Relaxed structures: TaSiC2

Biaxial strain was applied to TaSiC2 in the (10-10) plane. Positive strain is tensile. Indices refer to the conventional cell of the ordered crystal (P3m1). The atoms and the rest of the lattice relaxed, so that the only stress is the imposed one.

TaSiC2 (P3m1), relaxed in PBE (GPAW):
{"group": "P3m1", "cell": {"a": 3.219, "c": 22.147}, "sites": [["C", "1a", 0, 0, 0.3739], ["C", "1a", 0, 0, 0.8721], ["C", "1b", "1/3", "2/3", 0.0093], ["C", "1b", "1/3", "2/3", 0.2611], ["C", "1b", "1/3", "2/3", 0.4866], ["C", "1b", "1/3", "2/3", 0.7589], ["C", "1c", "2/3", "1/3", 0.1225], ["C", "1c", "2/3", "1/3", 0.6221], ["Si", "1a", 0, 0, 0.462], ["Si", "1b", "1/3", "2/3", 0.097], ["Si", "1b", "1/3", "2/3", 0.3481], ["Si", "1b", "1/3", "2/3", 0.8461], ["Ta", "1a", 0, 0, 0.9698], ["Ta", "1b", "1/3", "2/3", 0.5852], ["Ta", "1c", "2/3", "1/3", 0.2203], ["Ta", "1c", "2/3", "1/3", 0.7168]]}

TaSiC2 (P3m1), -1% biaxial strain in the (10-10) plane, relaxed in PBE (GPAW):
{"group": "Cm", "cell": {"a": 5.611, "b": 3.187, "c": 21.925, "beta": 90.06}, "sites": [["C", "2a", 0.0003, 0, 0.6261], ["C", "2a", 0.0036, 0, 0.128], ["C", "2a", 0.1634, 0.5, 0.378], ["C", "2a", 0.1661, 0.5, 0.8776], ["C", "2a", 0.33, 0, 0.5137], ["C", "2a", 0.3312, 0, 0.7389], ["C", "2a", 0.3347, 0, 0.2411], ["C", "2a", 0.3367, 0, 0.9906], ["Si", "2a", 0.3327, 0, 0.6517], ["Si", "2a", 0.3338, 0, 0.9029], ["Si", "2a", 0.3361, 0, 0.1537], ["Si", "2a", 0.4982, 0.5, 0.5379], ["Ta", "2a", 0.0054, 0, 0.0301], ["Ta", "2a", 0.163, 0.5, 0.7796], ["Ta", "2a", 0.1657, 0.5, 0.2831], ["Ta", "2a", 0.3325, 0, 0.4149]]}

TaSiC2 (P3m1), -0.5% biaxial strain in the (10-10) plane, relaxed in PBE (GPAW):
{"group": "Cm", "cell": {"a": 5.593, "b": 3.203, "c": 22.035, "beta": 90.02}, "sites": [["C", "2a", 0.0001, 0, 0.6261], ["C", "2a", 0.0017, 0, 0.1279], ["C", "2a", 0.1653, 0.5, 0.378], ["C", "2a", 0.1664, 0.5, 0.8775], ["C", "2a", 0.3317, 0, 0.5135], ["C", "2a", 0.3322, 0, 0.7389], ["C", "2a", 0.3339, 0, 0.2411], ["C", "2a", 0.3351, 0, 0.9906], ["Si", "2a", 0.333, 0, 0.6518], ["Si", "2a", 0.3336, 0, 0.9029], ["Si", "2a", 0.3346, 0, 0.1538], ["Si", "2a", 0.4991, 0.5, 0.538], ["Ta", "2a", 0.0027, 0, 0.0301], ["Ta", "2a", 0.1648, 0.5, 0.7796], ["Ta", "2a", 0.1661, 0.5, 0.2832], ["Ta", "2a", 0.3331, 0, 0.4149]]}

TaSiC2 (P3m1), +0.5% biaxial strain in the (10-10) plane, relaxed in PBE (GPAW):
{"group": "Cm", "cell": {"a": 5.559, "b": 3.235, "c": 22.257, "beta": 90.02}, "sites": [["C", "2a", 0.1669, 0.5, 0.1226], ["C", "2a", 0.168, 0.5, 0.6222], ["C", "2a", 0.3318, 0, 0.0093], ["C", "2a", 0.333, 0, 0.7588], ["C", "2a", 0.3343, 0, 0.2611], ["C", "2a", 0.3347, 0, 0.4867], ["C", "2a", 0.4985, 0.5, 0.8721], ["C", "2a", 0.4997, 0.5, 0.3739], ["Si", "2a", 0.0007, 0, 0.4619], ["Si", "2a", 0.3323, 0, 0.8461], ["Si", "2a", 0.3331, 0, 0.097], ["Si", "2a", 0.3335, 0, 0.348], ["Ta", "2a", 0.1674, 0.5, 0.7167], ["Ta", "2a", 0.1684, 0.5, 0.2203], ["Ta", "2a", 0.3336, 0, 0.5852], ["Ta", "2a", 0.4975, 0.5, 0.9698]]}

TaSiC2 (P3m1), +1% biaxial strain in the (10-10) plane, relaxed in PBE (GPAW):
{"group": "Cm", "cell": {"a": 5.543, "b": 3.251, "c": 22.367, "beta": 90.03}, "sites": [["C", "2a", 0.0004, 0, 0.626], ["C", "2a", 0.003, 0, 0.1279], ["C", "2a", 0.1639, 0.5, 0.5131], ["C", "2a", 0.1646, 0.5, 0.7389], ["C", "2a", 0.1676, 0.5, 0.2412], ["C", "2a", 0.1698, 0.5, 0.9907], ["C", "2a", 0.3306, 0, 0.3777], ["C", "2a", 0.3329, 0, 0.8773], ["Si", "2a", 0.1662, 0.5, 0.652], ["Si", "2a", 0.1672, 0.5, 0.903], ["Si", "2a", 0.1689, 0.5, 0.154], ["Si", "2a", 0.4985, 0.5, 0.5381], ["Ta", "2a", 0.005, 0, 0.0303], ["Ta", "2a", 0.1662, 0.5, 0.4147], ["Ta", "2a", 0.3298, 0, 0.7797], ["Ta", "2a", 0.3321, 0, 0.2833]]}

TaSiC2 (P3m1), +1% biaxial strain in the (10-10) plane, other dimensions held, relaxed in PBE (GPAW):
{"group": "Cm", "cell": {"a": 5.576, "b": 3.251, "c": 22.368, "beta": 90.0}, "sites": [["C", "2a", 0.0002, 0, 0.374], ["C", "2a", 0.002, 0, 0.8721], ["C", "2a", 0.165, 0.5, 0.487], ["C", "2a", 0.1654, 0.5, 0.261], ["C", "2a", 0.1674, 0.5, 0.7586], ["C", "2a", 0.1686, 0.5, 0.0091], ["C", "2a", 0.3315, 0, 0.6222], ["C", "2a", 0.3331, 0, 0.1227], ["Si", "2a", 0.1663, 0.5, 0.348], ["Si", "2a", 0.1669, 0.5, 0.097], ["Si", "2a", 0.1682, 0.5, 0.846], ["Si", "2a", 0.4991, 0.5, 0.462], ["Ta", "2a", 0.0031, 0, 0.9697], ["Ta", "2a", 0.1662, 0.5, 0.5855], ["Ta", "2a", 0.3311, 0, 0.2204], ["Ta", "2a", 0.3327, 0, 0.7167]]}
